Relaxed structures: TiTaIrCo5

In TiTaIrCo5, every Co atom was replaced by Ni or Ru. Each began in the structure of TiTaIrCo5, and the atoms and the lattice relaxed within its symmetry.

TiTaIrCo5 (Pmm2), relaxed in PBEsol:
{"group": "Pmm2", "cell": {"a": 3.611, "b": 3.626, "c": 7.232}, "sites": [["Co", "1b", 0, 0.5, 0.2462], ["Co", "1c", 0.5, 0, 0.246], ["Co", "1c", 0.5, 0, 0.7527], ["Co", "1d", 0.5, 0.5, 0.0074], ["Co", "1d", 0.5, 0.5, 0.4928], ["Ir", "1b", 0, 0.5, 0.7551], ["Ta", "1a", 0, 0, 0.4905], ["Ti", "1a", 0, 0, 0.0092]]}

TiTaIrCo5 (Pmm2), relaxed in HSE06:
{"group": "Pmm2", "cell": {"a": 3.621, "b": 3.63, "c": 7.216}, "sites": [["Co", "1b", 0, 0.5, 0.2482], ["Co", "1b", 0, 0.5, 0.7531], ["Co", "1c", 0.5, 0, 0.7531], ["Co", "1d", 0.5, 0.5, 0.5068], ["Co", "1d", 0.5, 0.5, 0.9933], ["Ir", "1c", 0.5, 0, 0.2454], ["Ta", "1a", 0, 0, 0.5083], ["Ti", "1a", 0, 0, 0.9917]]}

TiTaIrNi5 (Pmm2), relaxed in PBEsol:
{"group": "Pmm2", "cell": {"a": 3.637, "b": 3.695, "c": 7.22}, "sites": [["Ir", "1c", 0.5, 0, 0.2462], ["Ni", "1b", 0, 0.5, 0.248], ["Ni", "1b", 0, 0.5, 0.7517], ["Ni", "1c", 0.5, 0, 0.7532], ["Ni", "1d", 0.5, 0.5, 0.5065], ["Ni", "1d", 0.5, 0.5, 0.9932], ["Ta", "1a", 0, 0, 0.5043], ["Ti", "1a", 0, 0, 0.997]]}

TiTaIrNi5 (Pmm2), relaxed in HSE06:
{"group": "Pmm2", "cell": {"a": 3.638, "b": 3.714, "c": 7.222}, "sites": [["Ir", "1c", 0.5, 0, 0.2469], ["Ni", "1b", 0, 0.5, 0.2482], ["Ni", "1b", 0, 0.5, 0.7511], ["Ni", "1c", 0.5, 0, 0.7529], ["Ni", "1d", 0.5, 0.5, 0.5057], ["Ni", "1d", 0.5, 0.5, 0.9934], ["Ta", "1a", 0, 0, 0.5035], ["Ti", "1a", 0, 0, 0.9985]]}

TiTaIrRu5 (Pmm2), relaxed in PBEsol:
{"group": "Pmm2", "cell": {"a": 3.835, "b": 3.845, "c": 7.654}, "sites": [["Ir", "1c", 0.5, 0, 0.2472], ["Ru", "1b", 0, 0.5, 0.2466], ["Ru", "1b", 0, 0.5, 0.7534], ["Ru", "1c", 0.5, 0, 0.753], ["Ru", "1d", 0.5, 0.5, 0.5], ["Ru", "1d", 0.5, 0.5, 0.9976], ["Ta", "1a", 0, 0, 0.5011], ["Ti", "1a", 0, 0, 0.0011]]}

TiTaIrRu5 (Pmm2), relaxed in HSE06:
{"group": "Pmm2", "cell": {"a": 3.839, "b": 3.841, "c": 7.644}, "sites": [["Ir", "1c", 0.5, 0, 0.2468], ["Ru", "1b", 0, 0.5, 0.2466], ["Ru", "1b", 0, 0.5, 0.7536], ["Ru", "1c", 0.5, 0, 0.7532], ["Ru", "1d", 0.5, 0.5, 0.4998], ["Ru", "1d", 0.5, 0.5, 0.9954], ["Ta", "1a", 0, 0, 0.5014], ["Ti", "1a", 0, 0, 0.0031]]}

TiTaIrRu5 (Pmm2), held on the lattice of TiTaIrCo5, relaxed in r2SCAN:
{"group": "Pmm2", "cell": {"a": 3.633, "b": 3.636, "c": 7.252}, "sites": [["Ir", "1c", 0.5, 0, 0.2456], ["Ru", "1b", 0, 0.5, 0.2448], ["Ru", "1b", 0, 0.5, 0.7551], ["Ru", "1c", 0.5, 0, 0.7547], ["Ru", "1d", 0.5, 0.5, 0.5006], ["Ru", "1d", 0.5, 0.5, 0.9978], ["Ta", "1a", 0, 0, 0.5022], ["Ti", "1a", 0, 0, 0.999]]}

TiTaIrRu5 (Pmm2), held on the lattice of TiTaIrCo5, relaxed in PBEsol:
{"group": "Pmm2", "cell": {"a": 3.611, "b": 3.626, "c": 7.232}, "sites": [["Ir", "1b", 0, 0.5, 0.7545], ["Ru", "1b", 0, 0.5, 0.2452], ["Ru", "1c", 0.5, 0, 0.2447], ["Ru", "1c", 0.5, 0, 0.7553], ["Ru", "1d", 0.5, 0.5, 0.0021], ["Ru", "1d", 0.5, 0.5, 0.4993], ["Ta", "1a", 0, 0, 0.4978], ["Ti", "1a", 0, 0, 0.001]]}

TiTaIrRu5 (Pmm2), held on the lattice of TiTaIrCo5, relaxed in HSE06:
{"group": "Pmm2", "cell": {"a": 3.621, "b": 3.63, "c": 7.216}, "sites": [["Ir", "1c", 0.5, 0, 0.2454], ["Ru", "1b", 0, 0.5, 0.2449], ["Ru", "1b", 0, 0.5, 0.7552], ["Ru", "1c", 0.5, 0, 0.7548], ["Ru", "1d", 0.5, 0.5, 0.5009], ["Ru", "1d", 0.5, 0.5, 0.9973], ["Ta", "1a", 0, 0, 0.5023], ["Ti", "1a", 0, 0, 0.9993]]}
